Relaxed structures: CaGa2As2O7

In CaGa2As2O7, every As atom was replaced by P or Sb. Each began in the structure of CaGa2As2O7, and the atoms and the lattice relaxed within its symmetry.

CaGa2As2O7 (R32), relaxed in LDA (VASP):
{"group": "R32", "cell": {"a": 5.123, "c": 23.085}, "sites": [["As", "6c", 0, 0, 0.2303], ["Ca", "3a", 0, 0, 0], ["Ga", "6c", 0, 0, 0.4236], ["O", "3b", 0, 0, 0.5], ["O", "18f", 0.019, 0.3095, 0.2708]]}

CaGa2As2O7 (R32), relaxed in OFR2 (VASP):
{"group": "R32", "cell": {"a": 5.168, "c": 23.516}, "sites": [["As", "6c", 0, 0, 0.231], ["Ca", "3a", 0, 0, 0], ["Ga", "6c", 0, 0, 0.4247], ["O", "3b", 0, 0, 0.5], ["O", "18f", 0.0227, 0.3791, 0.9374]]}

CaGa2P2O7 (R32), relaxed in LDA (VASP):
{"group": "R32", "cell": {"a": 4.979, "c": 23.726}, "sites": [["Ca", "3a", 0, 0, 0], ["Ga", "6c", 0, 0, 0.427], ["O", "3b", 0, 0, 0.5], ["O", "18f", 0.0274, 0.3007, 0.2721], ["P", "6c", 0, 0, 0.2387]]}

CaGa2P2O7 (R32), relaxed in r2SCAN+rVV10 (our DFT code):
{"group": "R32", "cell": {"a": 5.017, "c": 24.026}, "sites": [["Ca", "3a", 0, 0, 0], ["Ga", "6c", 0, 0, 0.4278], ["O", "3b", 0, 0, 0.5], ["O", "18f", 0.032, 0.3977, 0.9383], ["P", "6c", 0, 0, 0.2391]]}

CaGa2P2O7 (R32), relaxed in OFR2 (VASP):
{"group": "R32", "cell": {"a": 5.026, "c": 24.065}, "sites": [["Ca", "3a", 0, 0, 0], ["Ga", "6c", 0, 0, 0.4276], ["O", "3b", 0, 0, 0.5], ["O", "18f", 0.0308, 0.3016, 0.2719], ["P", "6c", 0, 0, 0.2387]]}

CaGa2Sb2O7 (R32), relaxed in PBEsol (our DFT code):
{"group": "R32", "cell": {"a": 5.319, "c": 23.137}, "sites": [["Ca", "3a", 0, 0, 0], ["Ga", "6c", 0, 0, 0.4217], ["O", "3b", 0, 0, 0.5], ["O", "18f", 0.0119, 0.3634, 0.9363], ["Sb", "6c", 0, 0, 0.2232]]}

CaGa2Sb2O7 (R32), relaxed in LDA (VASP):
{"group": "R32", "cell": {"a": 5.262, "c": 22.623}, "sites": [["Ca", "3a", 0, 0, 0], ["Ga", "6c", 0, 0, 0.4204], ["O", "3b", 0, 0, 0.5], ["O", "18f", 0.0138, 0.3613, 0.9364], ["Sb", "6c", 0, 0, 0.2215]]}

CaGa2Sb2O7 (R32), relaxed in r2SCAN+rVV10 (our DFT code):
{"group": "R32", "cell": {"a": 5.311, "c": 22.945}, "sites": [["Ca", "3a", 0, 0, 0], ["Ga", "6c", 0, 0, 0.4214], ["O", "3b", 0, 0, 0.5], ["O", "18f", 0.0131, 0.366, 0.9361], ["Sb", "6c", 0, 0, 0.2227]]}

CaGa2Sb2O7 (R32), relaxed in OFR2 (VASP):
{"group": "R32", "cell": {"a": 5.316, "c": 23.067}, "sites": [["Ca", "3a", 0, 0, 0], ["Ga", "6c", 0, 0, 0.4216], ["O", "3b", 0, 0, 0.5], ["O", "18f", 0.0124, 0.3641, 0.9365], ["Sb", "6c", 0, 0, 0.2228]]}

CaGa2P2O7 (R32), held on the lattice of CaGa2As2O7, relaxed in HSE06 (our DFT code):
{"group": "R32", "cell": {"a": 5.186, "c": 23.734}, "sites": [["Ca", "3a", 0, 0, 0], ["Ga", "6c", 0, 0, 0.4268], ["O", "3b", 0, 0, 0.5], ["O", "18f", 0.0335, 0.4127, 0.9382], ["P", "6c", 0, 0, 0.2392]]}

CaGa2P2O7 (R32), held on the lattice of CaGa2As2O7, relaxed in PBEsol (our DFT code):
{"group": "R32", "cell": {"a": 5.17, "c": 23.596}, "sites": [["Ca", "3a", 0, 0, 0], ["Ga", "6c", 0, 0, 0.4261], ["O", "3b", 0, 0, 0.5], ["O", "18f", 0.0337, 0.4066, 0.9388], ["P", "6c", 0, 0, 0.2387]]}

CaGa2P2O7 (R32), held on the lattice of CaGa2As2O7, relaxed in r2SCAN (our DFT code):
{"group": "R32", "cell": {"a": 5.174, "c": 23.585}, "sites": [["Ca", "3a", 0, 0, 0], ["Ga", "6c", 0, 0, 0.4263], ["O", "3b", 0, 0, 0.5], ["O", "18f", 0.0336, 0.4099, 0.9385], ["P", "6c", 0, 0, 0.2388]]}

CaGa2P2O7 (R32), held on the lattice of CaGa2As2O7, relaxed in LDA (VASP):
{"group": "R32", "cell": {"a": 5.123, "c": 23.088}, "sites": [["Ca", "3a", 0, 0, 0], ["Ga", "6c", 0, 0, 0.425], ["O", "3b", 0, 0, 0.5], ["O", "18f", 0.0348, 0.4036, 0.9391], ["P", "6c", 0, 0, 0.2381]]}

CaGa2P2O7 (R32), held on the lattice of CaGa2As2O7, relaxed in r2SCAN+rVV10 (our DFT code):
{"group": "R32", "cell": {"a": 5.158, "c": 23.384}, "sites": [["Ca", "3a", 0, 0, 0], ["Ga", "6c", 0, 0, 0.4258], ["O", "3b", 0, 0, 0.5], ["O", "18f", 0.0344, 0.4081, 0.9386], ["P", "6c", 0, 0, 0.2384]]}

CaGa2P2O7 (R32), held on the lattice of CaGa2As2O7, relaxed in OFR2 (VASP):
{"group": "R32", "cell": {"a": 5.168, "c": 23.514}, "sites": [["Ca", "3a", 0, 0, 0], ["Ga", "6c", 0, 0, 0.426], ["O", "3b", 0, 0, 0.5], ["O", "18f", 0.0335, 0.4061, 0.9389], ["P", "6c", 0, 0, 0.2383]]}
